Monoclinic HfTa2TiSe8 from first principles

The starting structure is that of HfSe2 (P-3m1), with 1/2 of the Hf replaced by Ta and 1/4 of the Hf replaced by Ti in one ordered arrangement.

We optimised the atoms and lattice with plane-wave r2SCAN+D3(BJ) in our DFT code, keeping the symmetry. We then ran the hybrid HSE06+D3(BJ) (our DFT code) on the result. For comparison we relaxed it with rVV10 (our DFT code).

Computing times, on virtual CPUs of a shared AMD EPYC server
Method | k-points | One run
r2SCAN+D3(BJ) (our DFT code) | 9×9×9 | 5.1 min on 8 CPUs
r2SCAN+D3(BJ) (VASP) | 9×9×9 | not given
rVV10 (our DFT code) | 9×9×9 | 2.5 min on 6 CPUs
mBEEF (VASP) | 9×9×9 | not given
r2SCAN+SOC (our DFT code) | 9×9×9 | 6.4 min on 16 CPUs
HSE06+D3(BJ) (our DFT code) | 9×9×9 | 6.3 min on 16 CPUs
One run is the wall time to compute the 12-atom cell from scratch, at fixed geometry with those k-points, plus any analysis of its bands, orbitals and charges, which differs between methods.

HSE06+D3(BJ) tends to make a metal's bands too wide and its moments too large, so a GGA is often nearer to measurement. The density of states is a broadened average over interpolated bands, and can be 20% or more from the value at the Fermi level itself.

Method | Formation energy (eV/atom) | Volume per atom (Å³) | Density of states within 0.4 eV of E_F (states/eV per atom)
r2SCAN+D3(BJ) | −1.155 | 22.71 | 0.39
HSE06+D3(BJ) | n/a | n/a | 0.31
rVV10 | −0.939 | 23.43 | 0.44

It has no band gap in r2SCAN+D3(BJ), and the states at the Fermi level are mainly Ta d and Se p. It has none in HSE06+D3(BJ) either.

The crystal is monoclinic (Cm). Its primitive cell in extended XYZ format, in Å:
12
Lattice="0 -3.5575 0 -6.9242 1.7788 -0.053 -1.3132 1.7788 -11.0753" pbc="T T T"
Ti -2.766 0 -8.245
Se -3.578 -1.779 -3.021
Se -0.42 0 -2.62
Se -2.254 0 -5.752
Se -6.027 0 -5.406
Se -7.846 0 -8.504
Se -4.599 1.779 -8.093
Se -4.996 0 -0.319
Se -3.227 0 -10.806
Hf -1.317 -1.779 -11.046
Ta -5.457 0 -2.901
Ta -4.131 1.779 -5.567